Computed properties of Sc4FePd (P4/mmm)

Sc4FePd was modelled from Sc4RuCo (P4/mmm) by replacing Ru by Fe, then replacing Co by Pd.

Method
The geometry is from PBEsol (VASP, 450 eV cutoff) under symmetry constraints. Single-point runs followed with r2SCAN (VASP). Values from the machine-learned potential PET-OMat-S and BEEF-vdW (VASP) follow a separate relaxation.

Computing times, on virtual CPUs of a shared Intel Xeon server
Method | k-points | One run
PBEsol (VASP) | 11×11×3 | 92 s on 1 CPU
BEEF-vdW (VASP) | 11×11×3 | 2 min on 1 CPU
r2SCAN (VASP) | 11×11×3 | 3.3 min on 2 CPUs
PET-OMat-S | n/a | under 1 s on 1 CPU
One run is the wall time to compute the 6-atom cell from scratch, at fixed geometry with those k-points, plus any analysis of its bands, orbitals and charges, which differs between methods.

The properties listed below are for a state with no moment on Fe. Optical values are for the mean permittivity over polarisations, from direct transitions, broadened by 0.1 eV or more, and lack excitons, local fields and phonons. They have a k-mesh of their own (18×18×6), which can leave them a few per cent off. Free electrons have Gaussian fillings of 0.2 eV here, and an assumed damping of 0.1 eV. In tests on known metals, the reflectance of orange or red light was typically 5 points off, but up to 30 in coloured ones such as copper and gold. In tests on known crystals, the index and extinction at 193 nm were typically 0.1 off, and at times 0.6. BEEF-vdW is a GGA with nonlocal correlation for dispersion forces, fitted with surface chemistry in mind.

Structure
data_Sc4FePd
_symmetry_space_group_name_H-M 'P4/mmm'
_symmetry_Int_Tables_number 123
_cell_length_a 3.151
_cell_length_b 3.151
_cell_length_c 11.505
_cell_angle_alpha 90
_cell_angle_beta 90
_cell_angle_gamma 90
loop_
_atom_site_label
_atom_site_fract_x
_atom_site_fract_y
_atom_site_fract_z
Sc1 0 0 0.3732
Sc2 0.5 0.5 0.1452
Pd1 0 0 0
Fe1 0.5 0.5 0.5

Stability
At 0 K, PET-OMat-S finds no imaginary vibration in a supercell of 24 atoms.

Properties
Property | Method and value
Formation energy (eV/atom) | PBEsol gives −0.319, PET-OMat-S gives −0.316, BEEF-vdW gives −0.301
Volume per atom (Å³) | PBEsol gives 19.04, PET-OMat-S gives 19.80, BEEF-vdW gives 19.80
Reflectance at 589 nm (%) | PBEsol gives 48.3, r2SCAN gives 51.0, BEEF-vdW gives 48.2
Refractive index at 589 nm | PBEsol gives 2.52, r2SCAN gives 2.24, BEEF-vdW gives 2.59
Extinction coefficient at 193 nm | PBEsol gives 2.16, r2SCAN gives 2.03, BEEF-vdW gives 1.84
Bulk modulus (GPa) | PET-OMat-S gives 67

It has no band gap in PBEsol, and the states at the Fermi level are mainly Sc d.